Relaxed structures: NbIrCo2

One point defect at a time was put into NbIrCo2: Co vacancy; Nb vacancy. The perfect cell has 32 atoms. Its lattice was held, and the atoms relaxed.

NbIrCo2 (P4/mmm), relaxed in r2SCAN:
{"group": "P4/mmm", "cell": {"a": 3.73, "c": 3.692}, "sites": [["Co", "2e", 0, 0.5, 0.5], ["Ir", "1c", 0.5, 0.5, 0], ["Nb", "1a", 0, 0, 0]]}

A neutral Co vacancy in NbIrCo2 (P4/mmm), 32-atom cell, relaxed in r2SCAN:
{"group": "Immm", "cell": {"a": 7.46, "b": 7.46, "c": 14.767}, "sites": [["Co", "2b", 0, 0.5, 0.5], ["Co", "2c", 0, 0, 0.5], ["Co", "2d", 0, 0.5, 0], ["Co", "4i", 0, 0, 0.248], ["Co", "4j", 0, 0.5, 0.251], ["Co", "8k", 0.25, 0.25, 0.25], ["Co", "8n", 0.2468, 0.2421, 0.5], ["Ir", "8l", 0, 0.2522, 0.3745], ["Ir", "8l", 0, 0.2523, 0.1237], ["Nb", "8m", 0.2433, 0, 0.1211], ["Nb", "8m", 0.2466, 0, 0.3736]]}

A neutral Co vacancy in NbIrCo2 (P4/mmm), 32-atom cell, relaxed in PBEsol:
{"group": "Immm", "cell": {"a": 7.437, "b": 7.437, "c": 14.657}, "sites": [["Co", "2b", 0, 0.5, 0.5], ["Co", "2c", 0, 0, 0.5], ["Co", "2d", 0, 0.5, 0], ["Co", "4i", 0, 0, 0.2481], ["Co", "4j", 0, 0.5, 0.2514], ["Co", "8k", 0.25, 0.25, 0.25], ["Co", "8n", 0.2468, 0.2424, 0.5], ["Ir", "8l", 0, 0.2522, 0.1235], ["Ir", "8l", 0, 0.2524, 0.3745], ["Nb", "8m", 0.2433, 0, 0.1212], ["Nb", "8m", 0.2467, 0, 0.3737]]}

A neutral Nb vacancy in NbIrCo2 (P4/mmm), 32-atom cell, relaxed in r2SCAN:
{"group": "I4/mmm", "cell": {"a": 7.46, "c": 14.767}, "sites": [["Co", "16n", 0, 0.2469, 0.1244], ["Co", "16n", 0, 0.25, 0.3757], ["Ir", "8f", 0.25, 0.25, 0.25], ["Ir", "8h", 0.2395, 0.2395, 0], ["Nb", "2b", 0, 0, 0.5], ["Nb", "4c", 0, 0.5, 0], ["Nb", "4d", 0, 0.5, 0.25], ["Nb", "4e", 0, 0, 0.2503]]}

A neutral Nb vacancy in NbIrCo2 (P4/mmm), 32-atom cell, relaxed in PBEsol:
{"group": "I4/mmm", "cell": {"a": 7.437, "c": 14.657}, "sites": [["Co", "16n", 0, 0.2461, 0.1242], ["Co", "16n", 0, 0.2498, 0.3759], ["Ir", "8f", 0.25, 0.25, 0.25], ["Ir", "8h", 0.2389, 0.2389, 0], ["Nb", "2b", 0, 0, 0.5], ["Nb", "4c", 0, 0.5, 0], ["Nb", "4d", 0, 0.5, 0.25], ["Nb", "4e", 0, 0, 0.2505]]}
